Relaxed structures: AgCu2Sn

A uniaxial stress strained AgCu2Sn along [001]. Positive strain is tensile. Indices refer to the conventional cell of the ordered crystal (Pm). The atoms and the rest of the lattice relaxed, so that the only stress is the imposed one.

AgCu2Sn (Pm), relaxed in r2SCAN (VASP):
{"group": "Pm", "cell": {"a": 4.84, "b": 4.413, "c": 5.911, "beta": 90.47}, "sites": [["Ag", "1a", 0.8456, 0, 0.731], ["Ag", "1b", 0.6983, 0.5, 0.001], ["Cu", "1a", 0.3187, 0, 0.487], ["Cu", "1a", 0.8459, 0, 0.2637], ["Cu", "1b", 0.1466, 0.5, 0.2813], ["Cu", "1b", 0.1866, 0.5, 0.735], ["Sn", "1a", 0.3088, 0, 0.0157], ["Sn", "1b", 0.6495, 0.5, 0.4852]]}

AgCu2Sn (Pm), relaxed in PBE (VASP):
{"group": "Pm", "cell": {"a": 4.906, "b": 4.481, "c": 5.949, "beta": 90.5}, "sites": [["Ag", "1a", 0.8448, 0, 0.732], ["Ag", "1b", 0.6986, 0.5, 0.0007], ["Cu", "1a", 0.3169, 0, 0.4889], ["Cu", "1a", 0.8474, 0, 0.2626], ["Cu", "1b", 0.147, 0.5, 0.2794], ["Cu", "1b", 0.1838, 0.5, 0.7361], ["Sn", "1a", 0.3131, 0, 0.0144], ["Sn", "1b", 0.6484, 0.5, 0.4859]]}

AgCu2Sn (Pm), +1.2% uniaxial strain along [001], relaxed in r2SCAN (VASP):
{"group": "Pm", "cell": {"a": 4.822, "b": 4.392, "c": 5.982, "beta": 90.43}, "sites": [["Ag", "1a", 0.8456, 0, 0.7309], ["Ag", "1b", 0.6991, 0.5, 0.0021], ["Cu", "1a", 0.3187, 0, 0.4848], ["Cu", "1a", 0.8453, 0, 0.2654], ["Cu", "1b", 0.1465, 0.5, 0.2826], ["Cu", "1b", 0.1878, 0.5, 0.7329], ["Sn", "1a", 0.3069, 0, 0.0163], ["Sn", "1b", 0.6501, 0.5, 0.485]]}

AgCu2Sn (Pm), +1.2% uniaxial strain along [001], relaxed in PBE (VASP):
{"group": "Pm", "cell": {"a": 4.887, "b": 4.46, "c": 6.017, "beta": 90.48}, "sites": [["Ag", "1a", 0.8445, 0, 0.7318], ["Ag", "1b", 0.6996, 0.5, 0.0016], ["Cu", "1a", 0.3166, 0, 0.4871], ["Cu", "1a", 0.8467, 0, 0.2641], ["Cu", "1b", 0.147, 0.5, 0.2807], ["Cu", "1b", 0.1853, 0.5, 0.7343], ["Sn", "1a", 0.3112, 0, 0.0149], ["Sn", "1b", 0.649, 0.5, 0.4855]]}

AgCu2Sn (Pm), +2.4% uniaxial strain along [001], relaxed in r2SCAN (VASP):
{"group": "Pm", "cell": {"a": 4.806, "b": 4.373, "c": 6.053, "beta": 90.39}, "sites": [["Ag", "1a", 0.8459, 0, 0.7304], ["Ag", "1b", 0.7, 0.5, 0.003], ["Cu", "1a", 0.3186, 0, 0.4815], ["Cu", "1a", 0.8446, 0, 0.2672], ["Cu", "1b", 0.146, 0.5, 0.2842], ["Cu", "1b", 0.1896, 0.5, 0.732], ["Sn", "1a", 0.3049, 0, 0.0168], ["Sn", "1b", 0.6504, 0.5, 0.4848]]}

AgCu2Sn (Pm), +2.4% uniaxial strain along [001], relaxed in PBE (VASP):
{"group": "Pm", "cell": {"a": 4.869, "b": 4.438, "c": 6.089, "beta": 90.48}, "sites": [["Ag", "1a", 0.8441, 0, 0.7313], ["Ag", "1b", 0.7006, 0.5, 0.0025], ["Cu", "1a", 0.3165, 0, 0.4856], ["Cu", "1a", 0.8463, 0, 0.2653], ["Cu", "1b", 0.1472, 0.5, 0.2823], ["Cu", "1b", 0.1864, 0.5, 0.7327], ["Sn", "1a", 0.3092, 0, 0.0154], ["Sn", "1b", 0.6497, 0.5, 0.485]]}

AgCu2Sn (Pm), +3.6% uniaxial strain along [001], relaxed in r2SCAN (VASP):
{"group": "Pm", "cell": {"a": 4.79, "b": 4.353, "c": 6.124, "beta": 90.43}, "sites": [["Ag", "1a", 0.846, 0, 0.7296], ["Ag", "1b", 0.701, 0.5, 0.0033], ["Cu", "1a", 0.3182, 0, 0.4801], ["Cu", "1a", 0.8438, 0, 0.2675], ["Cu", "1b", 0.1455, 0.5, 0.286], ["Cu", "1b", 0.1916, 0.5, 0.7317], ["Sn", "1a", 0.3031, 0, 0.0176], ["Sn", "1b", 0.6507, 0.5, 0.4841]]}

AgCu2Sn (Pm), +3.6% uniaxial strain along [001], relaxed in PBE (VASP):
{"group": "Pm", "cell": {"a": 4.852, "b": 4.419, "c": 6.16, "beta": 90.36}, "sites": [["Ag", "1a", 0.8435, 0, 0.7313], ["Ag", "1b", 0.7016, 0.5, 0.0037], ["Cu", "1a", 0.3163, 0, 0.4837], ["Cu", "1a", 0.8458, 0, 0.2666], ["Cu", "1b", 0.1478, 0.5, 0.2832], ["Cu", "1b", 0.1872, 0.5, 0.7312], ["Sn", "1a", 0.3072, 0, 0.0155], ["Sn", "1b", 0.6506, 0.5, 0.4849]]}

AgCu2Sn (Pm), +3.6% uniaxial strain along [001], other dimensions held, relaxed in r2SCAN (VASP):
{"group": "Pm", "cell": {"a": 4.84, "b": 4.412, "c": 6.124, "beta": 90.51}, "sites": [["Ag", "1a", 0.8491, 0, 0.7285], ["Ag", "1b", 0.7024, 0.5, 0.0021], ["Cu", "1a", 0.319, 0, 0.4777], ["Cu", "1a", 0.8446, 0, 0.268], ["Cu", "1b", 0.1423, 0.5, 0.289], ["Cu", "1b", 0.1905, 0.5, 0.732], ["Sn", "1a", 0.304, 0, 0.0178], ["Sn", "1b", 0.6483, 0.5, 0.4848]]}

AgCu2Sn (Pm), +3.6% uniaxial strain along [001], other dimensions held, relaxed in PBE (VASP):
{"group": "Pm", "cell": {"a": 4.904, "b": 4.484, "c": 6.16, "beta": 90.5}, "sites": [["Ag", "1a", 0.8462, 0, 0.7301], ["Ag", "1b", 0.7033, 0.5, 0.002], ["Cu", "1a", 0.3167, 0, 0.4827], ["Cu", "1a", 0.8469, 0, 0.2667], ["Cu", "1b", 0.144, 0.5, 0.2862], ["Cu", "1b", 0.1862, 0.5, 0.7314], ["Sn", "1a", 0.3088, 0, 0.0158], ["Sn", "1b", 0.648, 0.5, 0.4851]]}
